Relaxed structures: YZr3

Films of YZr3 were cut with (0001), (10-10) or (10-11) faces. Each has the bulk's composition, and bare surfaces. Indices refer to the conventional cell of the ordered crystal (P63/mmc). On the hexagonal axes of the simpler crystal in which Y and Zr aren't told apart, (0001) is of the type {0001}, (10-10) is of the type {10-10} and (10-11) is of the type {10-12}. The in-plane lattice was held at the bulk's, and all atoms relaxed.

YZr3 (P63/mmc), relaxed in r2SCAN (VASP):
{"group": "P6_3/mmc", "cell": {"a": 6.698, "c": 5.225}, "sites": [["Y", "2d", "1/3", "2/3", 0.75], ["Zr", "6h", 0.1606, 0.3213, 0.25]]}

YZr3 (P63/mmc), relaxed in PBEsol (VASP):
{"group": "P6_3/mmc", "cell": {"a": 6.562, "c": 5.18}, "sites": [["Y", "2d", "1/3", "2/3", 0.75], ["Zr", "6h", 0.1608, 0.3216, 0.25]]}

The (0001) surface of YZr3 (P63/mmc), 10.4 Å film, relaxed in r2SCAN (VASP):
16
Lattice="6.6976 0 0 -3.3488 5.8003 0 0 0 20.7689" pbc="T T F"
Y 0 3.867 6.104
Zr 1.755 1.013 6.626
Zr 4.943 1.013 6.626
Zr 3.349 3.774 6.626
Zr 0 1.924 8.881
Zr -1.683 4.838 8.881
Zr 1.683 4.838 8.881
Y 3.349 1.933 9.249
Y 0 3.867 11.52
Zr 1.666 0.962 11.888
Zr 5.031 0.962 11.888
Zr 3.349 3.876 11.888
Zr 0 2.026 14.143
Zr -1.594 4.787 14.143
Zr 1.594 4.787 14.143
Y 3.349 1.933 14.665

The (0001) surface of YZr3 (P63/mmc), 10.4 Å film, relaxed in PBEsol (VASP):
16
Lattice="6.5619 0 0 -3.281 5.6828 0 0 0 20.7689" pbc="T T F"
Y 0 3.789 6.119
Zr 1.706 0.985 6.663
Zr 4.856 0.985 6.663
Zr 3.281 3.713 6.663
Zr 0 1.901 8.896
Zr -1.635 4.732 8.896
Zr 1.635 4.732 8.896
Y 3.281 1.894 9.257
Y 0 3.789 11.512
Zr 1.646 0.951 11.873
Zr 4.916 0.951 11.873
Zr 3.281 3.782 11.873
Zr 0 1.969 14.106
Zr -1.575 4.698 14.106
Zr 1.575 4.698 14.106
Y 3.281 1.894 14.65

The (10-10) surface of YZr3 (P63/mmc), 11.4 Å film, relaxed in r2SCAN (VASP):
16
Lattice="6.6976 0 0 0 5.225 0 0 0 22.4752" pbc="T T F"
Y 0 3.919 6.334
Zr 3.349 3.919 6.55
Zr 1.746 1.306 7.537
Zr 4.951 1.306 7.537
Zr 1.711 3.919 9.206
Zr 4.986 3.919 9.206
Zr 3.349 1.306 10.238
Y 0 1.306 10.324
Zr 0 3.919 12.237
Y 3.349 3.919 12.151
Zr 1.637 1.306 13.269
Zr 5.06 1.306 13.269
Zr 1.603 3.919 14.938
Zr 5.095 3.919 14.938
Zr 0 1.306 15.925
Y 3.349 1.306 16.142

The (10-10) surface of YZr3 (P63/mmc), 11.4 Å film, relaxed in PBEsol (VASP):
16
Lattice="6.5619 0 0 0 5.1794 0 0 0 22.4752" pbc="T T F"
Y 0 3.885 6.403
Zr 3.281 3.885 6.665
Zr 1.699 1.295 7.621
Zr 4.863 1.295 7.621
Zr 1.666 3.885 9.234
Zr 4.896 3.885 9.234
Zr 3.281 1.295 10.259
Y 0 1.295 10.362
Y 3.281 3.885 12.113
Zr 0 3.885 12.216
Zr 1.615 1.295 13.241
Zr 4.947 1.295 13.241
Zr 1.582 3.885 14.854
Zr 4.98 3.885 14.854
Zr 0 1.295 15.81
Y 3.281 1.295 16.072

The (10-11) surface of YZr3 (P63/mmc), 7.7 Å film, relaxed in r2SCAN (VASP):
16
Lattice="8.4945 -0.0156 0 -2.629 6.16 0 0 0 19.9735" pbc="T T F"
Zr 2.328 3.014 6.812
Zr 1.158 5.756 6.812
Y 4.24 5.451 7.546
Y -0.605 3.383 7.94
Zr 1.494 0.638 8.446
Zr 4.747 2.026 8.396
Zr 2.472 3.129 9.765
Zr 1.34 5.78 9.765
Zr 7.297 1.041 10.208
Zr 5.8 4.549 10.208
Zr -0.219 3.548 11.527
Zr 5.022 2.143 11.578
Y 1.88 0.802 12.033
Y 2.9 4.879 12.427
Zr 7.441 1.156 13.161
Zr 5.982 4.573 13.161

The (10-11) surface of YZr3 (P63/mmc), 7.7 Å film, relaxed in PBEsol (VASP):
16
Lattice="8.3597 0.0006 0 -2.5758 6.0352 0 0 0 19.9735" pbc="T T F"
Zr 2.307 2.951 6.859
Zr 1.151 5.659 6.859
Y 4.186 5.354 7.564
Y -0.59 3.316 7.931
Zr 4.687 2 8.413
Zr 1.466 0.626 8.472
Zr 2.427 3.062 9.784
Zr 1.314 5.67 9.784
Zr 7.195 1.045 10.19
Zr 5.732 4.472 10.19
Zr -0.203 3.481 11.501
Zr 4.935 2.106 11.561
Y 1.852 0.79 12.042
Y 2.86 4.788 12.41
Zr 7.315 1.156 13.114
Zr 5.896 4.482 13.114
